Relaxed structures: TiRhCu

In TiRhCu, every Cu atom was replaced by Zn, Ag or Au. Each began in the structure of TiRhCu, and the atoms and the lattice relaxed within its symmetry.

TiRhCu (C2/c), relaxed in SG4 (VASP):
{"group": "C2/c", "cell": {"a": 4.694, "b": 7.845, "c": 4.759, "beta": 110.98}, "sites": [["Cu", "4e", 0, 0.4456, 0.75], ["Rh", "4e", 0, 0.2179, 0.25], ["Ti", "4e", 0, 0.1149, 0.75]]}

TiRhCu (C2/c), relaxed in r2SCAN+SOC (our DFT code):
{"group": "C2/c", "cell": {"a": 4.722, "b": 7.878, "c": 4.785, "beta": 111.15}, "sites": [["Cu", "4e", 0, 0.4486, 0.75], ["Rh", "4e", 0, 0.2149, 0.25], ["Ti", "4e", 0, 0.1168, 0.75]]}

TiRhCu (C2/c), relaxed in HISS (our DFT code):
{"group": "C2/c", "cell": {"a": 4.715, "b": 7.86, "c": 4.758, "beta": 110.96}, "sites": [["Cu", "4e", 0, 0.451, 0.75], ["Rh", "4e", 0, 0.2121, 0.25], ["Ti", "4e", 0, 0.1187, 0.75]]}

TiRhZn (C2/c), relaxed in PBEsol (our DFT code):
{"group": "C2/c", "cell": {"a": 4.594, "b": 8.325, "c": 4.576, "beta": 104.22}, "sites": [["Rh", "4e", 0, 0.2428, 0.75], ["Ti", "4e", 0, 0.1071, 0.25], ["Zn", "4e", 0, 0.427, 0.25]]}

TiRhZn (C2/c), relaxed in SG4 (VASP):
{"group": "C2/c", "cell": {"a": 4.599, "b": 8.335, "c": 4.582, "beta": 104.24}, "sites": [["Rh", "4e", 0, 0.2429, 0.75], ["Ti", "4e", 0, 0.1068, 0.25], ["Zn", "4e", 0, 0.4267, 0.25]]}

TiRhZn (C2/c), relaxed in r2SCAN+SOC (our DFT code):
{"group": "C2/c", "cell": {"a": 4.606, "b": 8.422, "c": 4.587, "beta": 103.54}, "sites": [["Rh", "4e", 0, 0.2429, 0.75], ["Ti", "4e", 0, 0.1087, 0.25], ["Zn", "4e", 0, 0.4276, 0.25]]}

TiRhZn (C2/c), relaxed in HSE06 (our DFT code):
{"group": "C2/c", "cell": {"a": 4.586, "b": 8.51, "c": 4.559, "beta": 102.59}, "sites": [["Rh", "4e", 0, 0.2435, 0.75], ["Ti", "4e", 0, 0.1116, 0.25], ["Zn", "4e", 0, 0.4273, 0.25]]}

TiRhAg (C2/c), relaxed in PBEsol (our DFT code):
{"group": "C2/c", "cell": {"a": 4.892, "b": 8.181, "c": 4.852, "beta": 110.42}, "sites": [["Ag", "4e", 0, 0.4377, 0.75], ["Rh", "4e", 0, 0.2163, 0.25], ["Ti", "4e", 0, 0.1126, 0.75]]}

TiRhAg (C2/c), relaxed in SG4 (VASP):
{"group": "C2/c", "cell": {"a": 4.887, "b": 8.189, "c": 4.851, "beta": 110.36}, "sites": [["Ag", "4e", 0, 0.4373, 0.75], ["Rh", "4e", 0, 0.2174, 0.25], ["Ti", "4e", 0, 0.1124, 0.75]]}

TiRhAg (C2/c), relaxed in r2SCAN+SOC (our DFT code):
{"group": "C2/c", "cell": {"a": 4.938, "b": 8.225, "c": 4.886, "beta": 110.42}, "sites": [["Ag", "4e", 0, 0.4394, 0.75], ["Rh", "4e", 0, 0.2139, 0.25], ["Ti", "4e", 0, 0.1139, 0.75]]}

TiRhAg (C2/c), relaxed in HSE06 (our DFT code):
{"group": "C2/c", "cell": {"a": 4.944, "b": 8.198, "c": 4.878, "beta": 110.54}, "sites": [["Ag", "4e", 0, 0.4409, 0.75], ["Rh", "4e", 0, 0.2114, 0.25], ["Ti", "4e", 0, 0.1148, 0.75]]}

TiRhAu (C2/c), relaxed in PBEsol (our DFT code):
{"group": "C2/c", "cell": {"a": 4.876, "b": 8.244, "c": 4.852, "beta": 110.45}, "sites": [["Au", "4e", 0, 0.4297, 0.75], ["Rh", "4e", 0, 0.2226, 0.25], ["Ti", "4e", 0, 0.1081, 0.75]]}

TiRhAu (C2/c), relaxed in SG4 (VASP):
{"group": "C2/c", "cell": {"a": 4.868, "b": 8.248, "c": 4.85, "beta": 110.35}, "sites": [["Au", "4e", 0, 0.4294, 0.75], ["Rh", "4e", 0, 0.2239, 0.25], ["Ti", "4e", 0, 0.1077, 0.75]]}

TiRhAu (C2/c), relaxed in r2SCAN+SOC (our DFT code):
{"group": "C2/c", "cell": {"a": 4.926, "b": 8.252, "c": 4.9, "beta": 110.95}, "sites": [["Au", "4e", 0, 0.4319, 0.75], ["Rh", "4e", 0, 0.2188, 0.25], ["Ti", "4e", 0, 0.1094, 0.75]]}

TiRhAu (C2/c), relaxed in HISS (our DFT code):
{"group": "C2/c", "cell": {"a": 4.919, "b": 8.198, "c": 4.879, "beta": 110.91}, "sites": [["Au", "4e", 0, 0.4348, 0.75], ["Rh", "4e", 0, 0.2155, 0.25], ["Ti", "4e", 0, 0.1123, 0.75]]}

TiRhAu (C2/c), relaxed in HSE06 (our DFT code):
{"group": "C2/c", "cell": {"a": 4.926, "b": 8.233, "c": 4.892, "beta": 110.96}, "sites": [["Au", "4e", 0, 0.4343, 0.75], ["Rh", "4e", 0, 0.2161, 0.25], ["Ti", "4e", 0, 0.1118, 0.75]]}

TiRhAu (C2/c), held on the lattice of TiRhCu, relaxed in r2SCAN (our DFT code):
{"group": "C2/c", "cell": {"a": 4.723, "b": 7.877, "c": 4.785, "beta": 111.2}, "sites": [["Au", "4e", 0, 0.431, 0.75], ["Rh", "4e", 0, 0.2232, 0.25], ["Ti", "4e", 0, 0.1055, 0.75]]}

TiRhAu (C2/c), held on the lattice of TiRhCu, relaxed in PBEsol (our DFT code):
{"group": "C2/c", "cell": {"a": 4.691, "b": 7.837, "c": 4.756, "beta": 111.1}, "sites": [["Au", "4e", 0, 0.429, 0.75], ["Rh", "4e", 0, 0.2259, 0.25], ["Ti", "4e", 0, 0.1033, 0.75]]}

TiRhAu (C2/c), held on the lattice of TiRhCu, relaxed in SG4 (VASP):
{"group": "C2/c", "cell": {"a": 4.694, "b": 7.845, "c": 4.758, "beta": 110.97}, "sites": [["Au", "4e", 0, 0.4287, 0.75], ["Rh", "4e", 0, 0.2267, 0.25], ["Ti", "4e", 0, 0.1029, 0.75]]}

TiRhAu (C2/c), held on the lattice of TiRhCu, relaxed in r2SCAN+SOC (our DFT code):
{"group": "C2/c", "cell": {"a": 4.723, "b": 7.878, "c": 4.785, "beta": 111.15}, "sites": [["Au", "4e", 0, 0.4308, 0.75], ["Rh", "4e", 0, 0.2238, 0.25], ["Ti", "4e", 0, 0.1053, 0.75]]}

TiRhAu (C2/c), held on the lattice of TiRhCu, relaxed in HSE06 (our DFT code):
{"group": "C2/c", "cell": {"a": 4.728, "b": 7.879, "c": 4.781, "beta": 111.21}, "sites": [["Au", "4e", 0, 0.4337, 0.75], ["Rh", "4e", 0, 0.2204, 0.25], ["Ti", "4e", 0, 0.1087, 0.75]]}
